Crystal record: Cr2Fe2Zr2Si5 (Ibam)

The starting structure is that of Cr4Zr2Si5 (Ibam), with the Cr on one of its sites replaced by Fe.

Method
VASP relaxed the atoms and the lattice in PBE, with PBE PAW potentials (Si, Cr_pv, Fe_pv, Zr_sv), a 520 eV cutoff, Gaussian smearing of 0.1 eV and 5×5×5 k-points along the computed cell's own vectors. The spins are collinear and spin–orbit coupling is left out, so no moment has an orbital part. An atom's moment is the part within a sphere round it, so the atoms' moments needn't add up to the cell's. In a test, such moments on V to Ni lay typically 0.2 to 0.4 μB from measured ordered moments. In a test, a search of spin orders like the one below ended with antiparallel spins for three in four known antiferromagnets, and with parallel ones for seven in eight ferromagnets.

Computing times, on virtual CPUs of a shared server
Method | k-points | Work | Runs | Total CPU time
PBE (VASP) | 5×5×5 | 1 cell of 22 atoms, relaxed | 6 | 6.3 h
A total includes any relaxation, mostly from another method's geometry, and further runs for band edges, spin states, other properties or references, whose cells and meshes can differ.

The PBE formation energy is against the pure elements, each relaxed by the same method, and has no fitted corrections. In a test on known compounds, such values lay typically 0.05 eV per atom from measured enthalpies, and over 0.18 in one case of ten. It doesn't show whether the crystal is stable against other compounds.

Structure
The crystal is orthorhombic (Ibam). Its 22-atom cell in fractional coordinates:
a, b, c = 4.965, 7.583, 9.142 Å; α, β, γ = 114.5°, 74.24°, 90°
Si 0.25 0 0
Si 0.75 0 0
Si 0.2887 0.4226 0.4225
Si 0.7113 0.5774 0.5775
Si 0.0664 0.5039 0.8672
Si 0.9336 0.4961 0.1328
Si 0.4336 0.6367 0.1328
Si 0.5664 0.3633 0.8672
Si 0.7887 0.9999 0.4225
Si 0.2113 0.0001 0.5775
Cr 0.4398 0.3127 0.1205
Cr 0.5602 0.6873 0.8795
Cr 0.0602 0.1922 0.8795
Cr 0.9398 0.8078 0.1205
Fe 0.557 0.693 0.3859
Fe 0.943 0.307 0.6141
Fe 0.443 0.307 0.6141
Fe 0.057 0.693 0.3859
Zr 0.1405 0.7386 0.719
Zr 0.8595 0.2614 0.281
Zr 0.3595 0.0196 0.281
Zr 0.6405 0.9804 0.719

Spin moments in μB, in the same order of atoms:
PBE: 0.00 0.00 0.00 0.00 0.02 −0.02 −0.02 0.02 0.00 0.00 0.29 −0.29 −0.29 0.29 1.49 −1.49 −1.49 1.49 0.00 0.00 0.00 0.00

Results
Property | Method and value
Net spin moment of the 22-atom cell | PBE gives 0.00 μB
Formation energy | PBE gives −0.546 eV/atom
Volume | PBE gives 13.59 Å³ per atom

In PBE the state given has antiparallel spins that cancel, and no gap or one of under 0.1 eV. Its spins started with sizes of 3 μB on Fe. The crystal was first relaxed from a start with parallel spins, and two other patterns of signs were then tried at that geometry. The lower lay 21 meV per atom of Fe below the first state, so it was relaxed in its turn and is the one given. The first had antiparallel spins that don't cancel, with a net moment of 3.71 μB for this cell. An order that wasn't tried may lie lower. The relaxation kept the symmetry of the atoms and their starting spins. Any distortions of under 0.02 Å were then averaged out.